Relaxed structures: Cu2MnSnS4

Biaxial strain was applied to Cu2MnSnS4 in the (110) plane. Positive strain is tensile. Indices refer to the conventional cell of the ordered crystal (I-42m). On the tetragonal axes of the simpler crystal in which Mn and Sn aren't told apart, (110) is of the type {100}. The atoms and the rest of the lattice relaxed, so that the only stress is the imposed one.

Cu2MnSnS4 (I-42m), +1% biaxial strain in the (110) plane, spin-polarized, relaxed in PBEsol (VASP):
{"group": "Fmm2", "cell": {"a": 7.594, "b": 7.739, "c": 10.792}, "sites": [["Cu", "8b", 0.25, 0.25, 0.2487], ["Mn", "4a", 0, 0, 0.9991], ["S", "8c", 0, 0.2417, 0.8658], ["S", "8d", 0.2415, 0, 0.1363], ["Sn", "4a", 0, 0, 0.4993]]}

Cu2MnSnS4 (I-42m), +2% biaxial strain in the (110) plane, spin-polarized, relaxed in PBEsol (VASP):
{"group": "Fmm2", "cell": {"a": 7.528, "b": 7.816, "c": 10.899}, "sites": [["Cu", "8b", 0.25, 0.25, 0.2524], ["Mn", "4a", 0, 0, 0.0018], ["S", "8c", 0, 0.2422, 0.1331], ["S", "8d", 0.2416, 0, 0.863], ["Sn", "4a", 0, 0, 0.5014]]}

Cu2MnSnS4 (I-42m), +3% biaxial strain in the (110) plane, spin-polarized, relaxed in PBEsol (VASP):
{"group": "Fmm2", "cell": {"a": 7.464, "b": 7.893, "c": 11.005}, "sites": [["Cu", "8b", 0.25, 0.25, 0.2534], ["Mn", "4a", 0, 0, 0.0026], ["S", "8c", 0, 0.2429, 0.132], ["S", "8d", 0.2419, 0, 0.8623], ["Sn", "4a", 0, 0, 0.502]]}

Cu2MnSnS4 (I-42m), +3% biaxial strain in the (110) plane, other dimensions held, spin-polarized, relaxed in PBEsol (VASP):
{"group": "Fmm2", "cell": {"a": 7.663, "b": 7.893, "c": 11.005}, "sites": [["Cu", "8b", 0.25, 0.25, 0.2516], ["Mn", "4a", 0, 0, 0.0014], ["S", "8c", 0, 0.2438, 0.1334], ["S", "8d", 0.2431, 0, 0.8638], ["Sn", "4a", 0, 0, 0.501]]}
